Relaxed structures: GeCSi2O8

In GeCSi2O8, every Ge atom was replaced by Ti or Sn. Each began in the structure of GeCSi2O8, and the atoms and the lattice relaxed within its symmetry.

SnCSi2O8 (C2), held on the lattice of GeCSi2O8, relaxed in PBE:
{"group": "C2", "cell": {"a": 6.658, "b": 6.618, "c": 6.741, "beta": 90.23}, "sites": [["C", "2a", 0, 0.6738, 0], ["O", "4c", 0.0177, 0.1877, 0.7644], ["O", "4c", 0.0417, 0.7927, 0.8343], ["O", "4c", 0.1635, 0.547, 0.0353], ["O", "4c", 0.231, 0.4823, 0.4355], ["Si", "4c", 0.1745, 0.9998, 0.7883], ["Sn", "2b", 0, 0.3072, 0.5]]}
